Relaxed structures: CoNi3SiGe

In CoNi3SiGe, every Co atom was replaced by Ti, Ru, Ir or Pt. Each began in the structure of CoNi3SiGe, and the atoms and the lattice relaxed within its symmetry.

CoNi3SiGe (P-6m2), unstable to distortion according to a learned potential, relaxed in r2SCAN (VASP):
{"group": "P-6m2", "cell": {"a": 3.923, "c": 4.961}, "sites": [["Co", "1a", 0, 0, 0], ["Ge", "1c", "1/3", "2/3", 0], ["Ni", "1d", "1/3", "2/3", 0.5], ["Ni", "2i", "2/3", "1/3", 0.2554], ["Si", "1b", 0, 0, 0.5]]}

CoNi3SiGe (P-6m2), unstable to distortion according to a learned potential, relaxed in PBEsol (VASP):
{"group": "P-6m2", "cell": {"a": 3.92, "c": 4.942}, "sites": [["Co", "1a", 0, 0, 0], ["Ge", "1c", "1/3", "2/3", 0], ["Ni", "1d", "1/3", "2/3", 0.5], ["Ni", "2i", "2/3", "1/3", 0.2549], ["Si", "1b", 0, 0, 0.5]]}

CoNi3SiGe (P-6m2), unstable to distortion according to a learned potential, relaxed in LDA (GPAW):
{"group": "P-6m2", "cell": {"a": 3.887, "c": 4.894}, "sites": [["Co", "1a", 0, 0, 0], ["Ge", "1c", "1/3", "2/3", 0], ["Ni", "1d", "1/3", "2/3", 0.5], ["Ni", "2i", "2/3", "1/3", 0.2546], ["Si", "1b", 0, 0, 0.5]]}

CoNi3SiGe (P-6m2), unstable to distortion according to a learned potential, relaxed in rSCAN (GPAW):
{"group": "P-6m2", "cell": {"a": 3.924, "c": 4.967}, "sites": [["Co", "1a", 0, 0, 0], ["Ge", "1c", "1/3", "2/3", 0], ["Ni", "1d", "1/3", "2/3", 0.5], ["Ni", "2i", "2/3", "1/3", 0.255], ["Si", "1b", 0, 0, 0.5]]}

TiNi3SiGe (P-6m2), unstable to distortion according to a learned potential, relaxed in PBEsol (VASP):
{"group": "P-6m2", "cell": {"a": 4.126, "c": 4.996}, "sites": [["Ge", "1c", "1/3", "2/3", 0], ["Ni", "1d", "1/3", "2/3", 0.5], ["Ni", "2i", "2/3", "1/3", 0.2547], ["Si", "1b", 0, 0, 0.5], ["Ti", "1a", 0, 0, 0]]}

TiNi3SiGe (P-6m2), unstable to distortion according to a learned potential, relaxed in LDA (GPAW):
{"group": "P-6m2", "cell": {"a": 4.085, "c": 4.945}, "sites": [["Ge", "1c", "1/3", "2/3", 0], ["Ni", "1d", "1/3", "2/3", 0.5], ["Ni", "2i", "2/3", "1/3", 0.255], ["Si", "1b", 0, 0, 0.5], ["Ti", "1a", 0, 0, 0]]}

TiNi3SiGe (P-6m2), unstable to distortion according to a learned potential, relaxed in rSCAN (GPAW):
{"group": "P-6m2", "cell": {"a": 4.146, "c": 5.009}, "sites": [["Ge", "1c", "1/3", "2/3", 0], ["Ni", "1d", "1/3", "2/3", 0.5], ["Ni", "2i", "2/3", "1/3", 0.2554], ["Si", "1b", 0, 0, 0.5], ["Ti", "1a", 0, 0, 0]]}

RuNi3SiGe (P-6m2), unstable to distortion according to a learned potential, relaxed in PBEsol (VASP):
{"group": "P-6m2", "cell": {"a": 4.051, "c": 4.999}, "sites": [["Ge", "1c", "1/3", "2/3", 0], ["Ni", "1d", "1/3", "2/3", 0.5], ["Ni", "2i", "2/3", "1/3", 0.2604], ["Ru", "1a", 0, 0, 0], ["Si", "1b", 0, 0, 0.5]]}

RuNi3SiGe (P-6m2), unstable to distortion according to a learned potential, relaxed in LDA (GPAW):
{"group": "P-6m2", "cell": {"a": 4.013, "c": 4.962}, "sites": [["Ge", "1c", "1/3", "2/3", 0], ["Ni", "1d", "1/3", "2/3", 0.5], ["Ni", "2i", "2/3", "1/3", 0.2609], ["Ru", "1a", 0, 0, 0], ["Si", "1b", 0, 0, 0.5]]}

RuNi3SiGe (P-6m2), unstable to distortion according to a learned potential, relaxed in rSCAN (GPAW):
{"group": "P-6m2", "cell": {"a": 4.051, "c": 5.037}, "sites": [["Ge", "1c", "1/3", "2/3", 0], ["Ni", "1d", "1/3", "2/3", 0.5], ["Ni", "2i", "2/3", "1/3", 0.2621], ["Ru", "1a", 0, 0, 0], ["Si", "1b", 0, 0, 0.5]]}

IrNi3SiGe (P-6m2), unstable to distortion according to a learned potential, relaxed in PBEsol (VASP):
{"group": "P-6m2", "cell": {"a": 4.055, "c": 5.09}, "sites": [["Ge", "1c", "1/3", "2/3", 0], ["Ir", "1a", 0, 0, 0], ["Ni", "1d", "1/3", "2/3", 0.5], ["Ni", "2i", "2/3", "1/3", 0.2654], ["Si", "1b", 0, 0, 0.5]]}

IrNi3SiGe (P-6m2), unstable to distortion according to a learned potential, relaxed in LDA (GPAW):
{"group": "P-6m2", "cell": {"a": 4.019, "c": 5.045}, "sites": [["Ge", "1c", "1/3", "2/3", 0], ["Ir", "1a", 0, 0, 0], ["Ni", "1d", "1/3", "2/3", 0.5], ["Ni", "2i", "2/3", "1/3", 0.2654], ["Si", "1b", 0, 0, 0.5]]}

IrNi3SiGe (P-6m2), unstable to distortion according to a learned potential, relaxed in rSCAN (GPAW):
{"group": "P-6m2", "cell": {"a": 4.054, "c": 5.127}, "sites": [["Ge", "1c", "1/3", "2/3", 0], ["Ir", "1a", 0, 0, 0], ["Ni", "1d", "1/3", "2/3", 0.5], ["Ni", "2i", "2/3", "1/3", 0.2666], ["Si", "1b", 0, 0, 0.5]]}

PtNi3SiGe (P-6m2), unstable to distortion according to a learned potential, relaxed in PBEsol (VASP):
{"group": "P-6m2", "cell": {"a": 4.067, "c": 5.131}, "sites": [["Ge", "1c", "1/3", "2/3", 0], ["Ni", "1d", "1/3", "2/3", 0.5], ["Ni", "2i", "2/3", "1/3", 0.2652], ["Pt", "1a", 0, 0, 0], ["Si", "1b", 0, 0, 0.5]]}

PtNi3SiGe (P-6m2), unstable to distortion according to a learned potential, relaxed in LDA (GPAW):
{"group": "P-6m2", "cell": {"a": 4.029, "c": 5.093}, "sites": [["Ge", "1c", "1/3", "2/3", 0], ["Ni", "1d", "1/3", "2/3", 0.5], ["Ni", "2i", "2/3", "1/3", 0.2657], ["Pt", "1a", 0, 0, 0], ["Si", "1b", 0, 0, 0.5]]}

PtNi3SiGe (P-6m2), unstable to distortion according to a learned potential, relaxed in rSCAN (GPAW):
{"group": "P-6m2", "cell": {"a": 4.068, "c": 5.178}, "sites": [["Ge", "1c", "1/3", "2/3", 0], ["Ni", "1d", "1/3", "2/3", 0.5], ["Ni", "2i", "2/3", "1/3", 0.2666], ["Pt", "1a", 0, 0, 0], ["Si", "1b", 0, 0, 0.5]]}

PtNi3SiGe (P-6m2), held on the lattice of CoNi3SiGe, relaxed in r2SCAN (VASP):
{"group": "P-6m2", "cell": {"a": 3.923, "c": 4.961}, "sites": [["Ge", "1c", "1/3", "2/3", 0], ["Ni", "1d", "1/3", "2/3", 0.5], ["Ni", "2i", "2/3", "1/3", 0.2651], ["Pt", "1a", 0, 0, 0], ["Si", "1b", 0, 0, 0.5]]}

PtNi3SiGe (P-6m2), held on the lattice of CoNi3SiGe, relaxed in PBEsol (VASP):
{"group": "P-6m2", "cell": {"a": 3.92, "c": 4.942}, "sites": [["Ge", "1c", "1/3", "2/3", 0], ["Ni", "1d", "1/3", "2/3", 0.5], ["Ni", "2i", "2/3", "1/3", 0.2643], ["Pt", "1a", 0, 0, 0], ["Si", "1b", 0, 0, 0.5]]}

PtNi3SiGe (P-6m2), held on the lattice of CoNi3SiGe, relaxed in LDA (GPAW):
{"group": "P-6m2", "cell": {"a": 3.887, "c": 4.894}, "sites": [["Ge", "1c", "1/3", "2/3", 0], ["Ni", "1d", "1/3", "2/3", 0.5], ["Ni", "2i", "2/3", "1/3", 0.2643], ["Pt", "1a", 0, 0, 0], ["Si", "1b", 0, 0, 0.5]]}

PtNi3SiGe (P-6m2), held on the lattice of CoNi3SiGe, relaxed in rSCAN (GPAW):
{"group": "P-6m2", "cell": {"a": 3.924, "c": 4.967}, "sites": [["Ge", "1c", "1/3", "2/3", 0], ["Ni", "1d", "1/3", "2/3", 0.5], ["Ni", "2i", "2/3", "1/3", 0.2649], ["Pt", "1a", 0, 0, 0], ["Si", "1b", 0, 0, 0.5]]}
